Relaxed structures: NbC

In NbC, one Nb atom in 16 was replaced by Si or Ba. All runs used one cell of 32 atoms, in which the atoms and the lattice relaxed.

Si substituting for Nb in NbC (Fm-3m), 1 in 16, relaxed in r2SCAN (VASP):
{"group": "Im-3m", "cell": {"a": 8.927}, "sites": [["C", "8c", 0.25, 0.25, 0.25], ["C", "12d", 0, 0.25, 0.5], ["C", "12e", 0, 0, 0.2361], ["Nb", "6b", 0, 0, 0.5], ["Nb", "24h", 0, 0.2519, 0.2519], ["Si", "2a", 0, 0, 0]]}

Si substituting for Nb in NbC (Fm-3m), 1 in 16, relaxed in PBEsol (Quantum ESPRESSO):
{"group": "Im-3m", "cell": {"a": 8.863}, "sites": [["C", "8c", 0.25, 0.25, 0.25], ["C", "12d", 0, 0.25, 0.5], ["C", "12e", 0, 0, 0.2364], ["Nb", "6b", 0, 0, 0.5], ["Nb", "24h", 0, 0.2518, 0.2518], ["Si", "2a", 0, 0, 0]]}

Ba substituting for Nb in NbC (Fm-3m), 1 in 16, relaxed in r2SCAN (VASP):
{"group": "Im-3m", "cell": {"a": 9.108}, "sites": [["Ba", "2a", 0, 0, 0], ["C", "8c", 0.25, 0.25, 0.25], ["C", "12d", 0, 0.25, 0.5], ["C", "12e", 0, 0, 0.27], ["Nb", "6b", 0, 0, 0.5], ["Nb", "24h", 0, 0.2568, 0.2568]]}

Ba substituting for Nb in NbC (Fm-3m), 1 in 16, relaxed in PBEsol (Quantum ESPRESSO):
{"group": "Im-3m", "cell": {"a": 9.035}, "sites": [["Ba", "2a", 0, 0, 0], ["C", "8c", 0.25, 0.25, 0.25], ["C", "12d", 0, 0.25, 0.5], ["C", "12e", 0, 0, 0.2693], ["Nb", "6b", 0, 0, 0.5], ["Nb", "24h", 0, 0.2564, 0.2564]]}
